Crystal record: YHfTi2N4 (P2/m)

This crystal was built from ScHfTi2N4 (P2/m) by replacing Sc by Y.

Method
VASP relaxed the cell in r2SCAN, with PBE PAW potentials (N, Ti_sv, Y_sv, Hf_pv), a 520 eV cutoff, Gaussian smearing of 0.1 eV. A copy was also relaxed with PBEsol (VASP) and the machine-learned potential PET-OMat-S.

Computing times, on virtual CPUs of a shared Intel Xeon server
Method | k-points | One run
r2SCAN (VASP) | 8×13×8 | not given
r2SCAN (GPAW) | 8×13×8 | 14 min on 8 CPUs
PBEsol (VASP) | 8×13×8 | not given
PET-OMat-S | n/a | under 1 s on 1 CPU
One run is the wall time to compute the 8-atom cell from scratch, at fixed geometry with those k-points, plus any analysis of its bands, orbitals and charges, which differs between methods.

The density of states is a broadened average over interpolated bands, and can be 20% or more from the value at the Fermi level itself.

Structure
The crystal is monoclinic (P2/m). Its primitive cell in extended XYZ format, in Å:
8
Lattice="5.4489 0 -0.008 0 3.1565 0 -1.8221 0 5.195" pbc="T T T"
N 0.078 0 3.849
N 3.549 0 1.338
N 0.987 1.578 1.404
N 2.64 1.578 3.782
Y 0 0 0
Ti 2.724 1.578 -0.004
Ti 1.813 0 2.593
Hf -0.911 1.578 2.597

Stability
At 0 K, PET-OMat-S finds no imaginary vibration in a supercell of 32 atoms.

Properties
Property | Method and value
Formation energy (eV/atom) | r2SCAN gives −1.913, PBEsol gives −1.873, PET-OMat-S gives −1.721
Volume per atom (Å³) | r2SCAN gives 11.16, PBEsol gives 10.91, PET-OMat-S gives 11.26
Bulk modulus (GPa) | PET-OMat-S gives 221
Density of states at E_F (states/eV per atom) | r2SCAN gives 0.38, PBEsol gives 0.37

It has no band gap in r2SCAN, and the states at the Fermi level are mainly Ti d.